Relaxed structures: Mg2Y3CrS8

In Mg2Y3CrS8, one S atom in 16 (next to 1 Mg and 3 Y) was replaced by P, As or Br. All runs used one cell of 28 atoms, in which the atoms and the lattice relaxed.

P substituting for S (next to 1 Mg and 3 Y) in Mg2Y3CrS8 (R-3m), 1 in 16, spin-polarized, relaxed in r2SCAN:
28
Lattice="-7.7407 0 0 3.8704 6.7037 0 3.8704 2.2346 -12.585" pbc="T T T"
Mg 3.87 6.704 -11.839
S 3.87 4.293 -11.153
S 1.782 7.909 -11.153
S 5.958 7.909 -11.153
S 0 4.469 -10.948
Y -1.937 3.351 -9.475
Y 1.937 3.351 -9.475
Y 0 6.706 -9.475
P -3.87 2.235 -7.873
S 0 2.418 -7.756
S -1.776 5.495 -7.756
S 1.776 5.495 -7.756
Mg 3.87 6.704 -7.049
Cr 0 4.469 -6.289
Mg -3.87 2.235 -5.421
S -1.766 3.45 -4.816
S 1.766 3.45 -4.816
S 0 6.508 -4.816
S 3.87 6.704 -4.63
Y 0 2.236 -3.141
Y -1.934 5.586 -3.141
Y 1.934 5.586 -3.141
S 0 4.469 -1.657
S -5.959 1.029 -1.458
S -1.782 1.029 -1.458
S -3.87 4.646 -1.458
Mg -3.87 2.235 -0.781
Cr 3.87 6.704 -0.014

P substituting for S (next to 1 Mg and 3 Y) in Mg2Y3CrS8 (R-3m), 1 in 16, spin-polarized, relaxed in PBEsol:
28
Lattice="-7.6635 0 0 3.8317 6.6368 0 3.8317 2.2123 -12.4534" pbc="T T T"
Mg 3.832 6.637 -11.705
S 3.832 4.232 -11.054
S 1.749 7.839 -11.054
S 5.914 7.839 -11.054
S 0 4.425 -10.827
Y -1.921 3.315 -9.371
Y 1.921 3.315 -9.371
Y 0 6.643 -9.371
P -3.832 2.212 -7.802
S 0 2.413 -7.652
S -1.742 5.43 -7.652
S 1.742 5.43 -7.652
Mg 3.832 6.637 -6.983
Cr 0 4.425 -6.223
Mg -3.832 2.212 -5.368
S -1.732 3.424 -4.785
S 1.732 3.424 -4.785
S 0 6.425 -4.785
S 3.832 6.637 -4.578
Y 0 2.214 -3.109
Y -1.914 5.53 -3.109
Y 1.914 5.53 -3.109
S 0 4.425 -1.642
S -5.913 1.011 -1.427
S -1.751 1.011 -1.427
S -3.832 4.615 -1.427
Mg -3.832 2.212 -0.782
Cr 3.832 6.637 -0.014

P substituting for S (next to 1 Mg and 3 Y) in Mg2Y3CrS8 (R-3m), 1 in 16, spin-polarized, relaxed in r2SCAN+rVV10:
28
Lattice="-7.7145 0 0 3.8572 6.6809 0 3.8572 2.227 -12.5367" pbc="T T T"
Mg 3.857 6.681 -11.788
S 3.857 4.28 -11.113
S 1.778 7.882 -11.113
S 5.937 7.882 -11.113
S 0 4.454 -10.911
Y -1.93 3.339 -9.438
Y 1.93 3.339 -9.438
Y 0 6.683 -9.438
P -3.857 2.227 -7.836
S 0 2.408 -7.723
S -1.772 5.477 -7.723
S 1.772 5.477 -7.723
Mg 3.857 6.681 -7.029
Cr 0 4.454 -6.266
Mg -3.857 2.227 -5.39
S -1.761 3.437 -4.801
S 1.761 3.437 -4.801
S 0 6.487 -4.801
S 3.857 6.681 -4.618
Y 0 2.228 -3.13
Y -1.928 5.567 -3.13
Y 1.928 5.567 -3.13
S 0 4.454 -1.646
S -5.937 1.026 -1.449
S -1.778 1.026 -1.449
S -3.857 4.628 -1.449
Mg -3.857 2.227 -0.784
Cr 3.857 6.681 -0.014

As substituting for S (next to 1 Mg and 3 Y) in Mg2Y3CrS8 (R-3m), 1 in 16, spin-polarized, relaxed in r2SCAN:
28
Lattice="-7.749 0 0 3.8745 6.7108 0 3.8745 2.2369 -12.6187" pbc="T T T"
Mg 3.874 6.711 -11.879
S 3.874 4.296 -11.193
S 1.783 7.918 -11.193
S 5.966 7.918 -11.193
S 0 4.474 -10.996
Y -1.93 3.36 -9.524
Y 1.93 3.36 -9.524
Y 0 6.702 -9.524
As -3.874 2.237 -7.831
S 0 2.425 -7.788
S -1.774 5.498 -7.788
S 1.774 5.498 -7.788
Mg 3.874 6.711 -7.069
Cr 0 4.474 -6.318
Mg -3.874 2.237 -5.33
S -1.76 3.458 -4.819
S 1.76 3.458 -4.819
S 0 6.506 -4.819
S 3.874 6.711 -4.642
Y 0 2.239 -3.148
Y -1.936 5.592 -3.148
Y 1.936 5.592 -3.148
S 0 4.474 -1.662
S -5.964 1.031 -1.466
S -1.785 1.031 -1.466
S -3.874 4.649 -1.466
Mg -3.874 2.237 -0.792
Cr 3.874 6.711 -0.02

As substituting for S (next to 1 Mg and 3 Y) in Mg2Y3CrS8 (R-3m), 1 in 16, spin-polarized, relaxed in PBEsol (doubtful):
28
Lattice="-7.6692 0 0 3.8346 6.6418 0 3.8346 2.2139 -12.4882" pbc="T T T"
Mg 3.835 6.642 -11.747
S 3.835 4.234 -11.095
S 1.75 7.846 -11.095
S 5.92 7.846 -11.095
S 0 4.428 -10.877
Y -1.913 3.323 -9.423
Y 1.913 3.323 -9.423
Y 0 6.637 -9.423
As -3.835 2.214 -7.749
S 0 2.421 -7.681
S -1.738 5.431 -7.681
S 1.738 5.431 -7.681
Mg 3.835 6.642 -7.001
Cr 0 4.428 -6.259
Mg -3.835 2.214 -5.262
S -1.724 3.433 -4.793
S 1.724 3.433 -4.793
S 0 6.418 -4.793
S 3.835 6.642 -4.59
Y 0 2.216 -3.117
Y -1.915 5.534 -3.117
Y 1.915 5.534 -3.117
S 0 4.428 -1.648
S -5.916 1.012 -1.438
S -1.754 1.012 -1.438
S -3.835 4.617 -1.438
Mg -3.835 2.214 -0.792
Cr 3.835 6.642 -0.024

As substituting for S (next to 1 Mg and 3 Y) in Mg2Y3CrS8 (R-3m), 1 in 16, spin-polarized, relaxed in r2SCAN+rVV10:
28
Lattice="-7.7221 0 0 3.861 6.6875 0 3.861 2.2292 -12.5696" pbc="T T T"
Mg 3.861 6.688 -11.826
S 3.861 4.283 -11.152
S 1.778 7.89 -11.152
S 5.944 7.89 -11.152
S 0 4.458 -10.958
Y -1.923 3.348 -9.486
Y 1.923 3.348 -9.486
Y 0 6.679 -9.486
As -3.861 2.229 -7.794
S 0 2.415 -7.755
S -1.77 5.48 -7.755
S 1.77 5.48 -7.755
Mg 3.861 6.688 -7.047
Cr 0 4.458 -6.294
Mg -3.861 2.229 -5.298
S -1.755 3.445 -4.805
S 1.755 3.445 -4.805
S 0 6.485 -4.805
S 3.861 6.688 -4.629
Y 0 2.231 -3.136
Y -1.929 5.572 -3.136
Y 1.929 5.572 -3.136
S 0 4.458 -1.651
S -5.941 1.028 -1.458
S -1.781 1.028 -1.458
S -3.861 4.631 -1.458
Mg -3.861 2.229 -0.794
Cr 3.861 6.688 -0.02

Br substituting for S (next to 1 Mg and 3 Y) in Mg2Y3CrS8 (R-3m), 1 in 16, spin-polarized, relaxed in r2SCAN:
28
Lattice="-7.8216 0 0 3.9108 6.7737 0 3.9108 2.2579 -12.442" pbc="T T T"
Mg 3.911 6.774 -11.637
S 3.911 4.343 -10.959
S 1.806 7.989 -10.959
S 6.016 7.989 -10.959
S 0 4.516 -10.888
Y -1.898 3.42 -9.416
Y 1.898 3.42 -9.416
Y 0 6.708 -9.416
Br -3.911 2.258 -7.672
S 0 2.416 -7.748
S -1.819 5.566 -7.748
S 1.819 5.566 -7.748
Mg 3.911 6.774 -7.034
Cr 0 4.516 -6.258
Mg -3.911 2.258 -4.985
S -1.806 3.473 -4.752
S 1.806 3.473 -4.752
S 0 6.601 -4.752
S 3.911 6.774 -4.602
Y 0 2.257 -3.106
Y -1.956 5.645 -3.106
Y 1.956 5.645 -3.106
S 0 4.516 -1.616
S -6.005 1.049 -1.473
S -1.816 1.049 -1.473
S -3.911 4.677 -1.473
Mg -3.911 2.258 -0.897
Cr 3.911 6.774 -0.018

Br substituting for S (next to 1 Mg and 3 Y) in Mg2Y3CrS8 (R-3m), 1 in 16, spin-polarized, relaxed in PBEsol:
28
Lattice="-7.7527 0 0 3.8764 6.7141 0 3.8764 2.238 -12.2549" pbc="T T T"
Mg 3.876 6.714 -11.44
S 3.876 4.286 -10.816
S 1.773 7.928 -10.816
S 5.979 7.928 -10.816
S 0 4.476 -10.725
Y -1.885 3.388 -9.271
Y 1.885 3.388 -9.271
Y 0 6.653 -9.271
S 0 2.414 -7.61
S -1.786 5.507 -7.61
S 1.786 5.507 -7.61
Br -3.876 2.238 -7.542
Mg 3.876 6.714 -6.945
Cr 0 4.476 -6.173
Mg -3.876 2.238 -4.854
S -1.765 3.457 -4.714
S 1.765 3.457 -4.714
S 0 6.515 -4.714
S 3.876 6.714 -4.531
Y 0 2.238 -3.062
Y -1.938 5.595 -3.062
Y 1.938 5.595 -3.062
S 0 4.476 -1.594
S -5.971 1.029 -1.432
S -1.782 1.029 -1.432
S -3.876 4.657 -1.432
Mg -3.876 2.238 -0.911
Cr 3.876 6.714 -0.017

Br substituting for S (next to 1 Mg and 3 Y) in Mg2Y3CrS8 (R-3m), 1 in 16, spin-polarized, relaxed in r2SCAN+rVV10:
28
Lattice="-7.7952 0 0 3.8976 6.7509 0 3.8976 2.2503 -12.3816" pbc="T T T"
Mg 3.898 6.751 -11.572
S 3.898 4.33 -10.91
S 1.801 7.961 -10.91
S 5.994 7.961 -10.91
S 0 4.501 -10.839
Y -1.894 3.407 -9.368
Y 1.894 3.407 -9.368
Y 0 6.687 -9.368
S 0 2.406 -7.704
S -1.814 5.548 -7.704
S 1.814 5.548 -7.704
Br -3.898 2.25 -7.626
Mg 3.898 6.751 -7.005
Cr 0 4.501 -6.229
Mg -3.898 2.25 -4.95
S -1.798 3.462 -4.739
S 1.798 3.462 -4.739
S 0 6.577 -4.739
S 3.898 6.751 -4.584
Y 0 2.25 -3.092
Y -1.949 5.626 -3.092
Y 1.949 5.626 -3.092
S 0 4.501 -1.604
S -5.984 1.046 -1.462
S -1.811 1.046 -1.462
S -3.898 4.66 -1.462
Mg -3.898 2.25 -0.899
Cr 3.898 6.751 -0.017
